Co4MnSbO8 (C2/m)

The starting structure is that of Co4CrSbO8 (C2/m), with Cr replaced by Mn.

VASP relaxed the atoms and the lattice in PBE+U, with PBE PAW potentials (O, Mn_pv, Co, Sb), a 520 eV cutoff, Gaussian smearing of 0.05 eV, U = 3.9 eV on Mn d, U = 3.32 eV on Co d and 5×5×5 k-points along the computed cell's own vectors. r2SCAN was run once at that geometry, with no U, from the same starting spins. The spins are collinear and spin–orbit coupling is left out, so no moment has an orbital part. An atom's moment is the part within a sphere round it, so the atoms' moments needn't add up to the cell's. In a test, such moments on V to Ni lay typically 0.2 to 0.4 μB from measured ordered moments. In a test, a search of spin orders like the one below ended with antiparallel spins for three in four known antiferromagnets, and with parallel ones for seven in eight ferromagnets.

Computing times, on virtual CPUs of a shared Intel Xeon server
Method | k-points | Work | Runs | Total CPU time
PBE+U (VASP) | 5×5×5 | 1 cell of 14 atoms, relaxed | 17 | 22 h
r2SCAN (VASP) | 5×5×5 | 1 cell of 14 atoms, fixed geometry | 1 | 56 min
A total includes any relaxation, mostly from another method's geometry, and further runs for band edges, spin states, other properties or references, whose cells and meshes can differ.

The PBE+U formation energy is against the pure elements, each relaxed by the same method but with no U on Mn or Co. It includes the fitted corrections of Wang et al. (2021) that the Materials Project uses: −0.687 eV for each O, −1.668 eV for each Mn and −1.638 eV for each Co. In a test on known compounds, such values lay typically 0.05 eV per atom from measured enthalpies, and over 0.18 in one case of ten. It doesn't show whether the crystal is stable against other compounds.

The crystal is monoclinic, C2/m (No. 12), with a = 10.442 Å, b = 6.028 Å, c = 6.230 Å, β = 125.0°. These and the sites are of the conventional cell, and the computed one has 14 atoms.

Element | Site | Position | Spin moment in PBE+U (μB) | Spin moment in r2SCAN (μB)
O | 4i | 0.2255, 0, 0.7034 | 0.00 | 0.03
O | 4i | 0.2341, 0, 0.2447 | 0.04 | 0.04
O | 8j | 0.0009, 0.2310, 0.2384 | 0.00 | 0.01
Mn | 2c | 0, 0, 1/2 | 3.90 | 3.79
Co | 4i | 0.3603, 0, 0.0925 | −2.68 | −2.62
Co | 4f | 1/4, 1/4, 1/2 | 2.69 | 2.64
Sb | 2a | 0, 0, 0 | −0.01 | −0.02

Net spin moment of the 14-atom cell: PBE+U gives 4.00 μB, r2SCAN gives 4.00 μB
Formation energy: PBE+U gives −1.633 eV/atom
Volume: PBE+U gives 11.48 Å³ per atom

In PBE+U the state given has antiparallel spins that don't cancel, and a gap at the computed k-points. Its spins started with sizes of 5 μB on Mn and 4 μB on Co. The crystal was first relaxed from a start with parallel spins, and two other patterns of signs were then tried at that geometry. The lower lay 36 meV per atom of Co or Mn below the first state, so it was relaxed in its turn and is the one given. The first had parallel spins, with a net moment of 16.00 μB for this cell. An order that wasn't tried may lie lower. The relaxation kept the symmetry of the atoms and their starting spins. Any distortions of under 0.02 Å were then averaged out.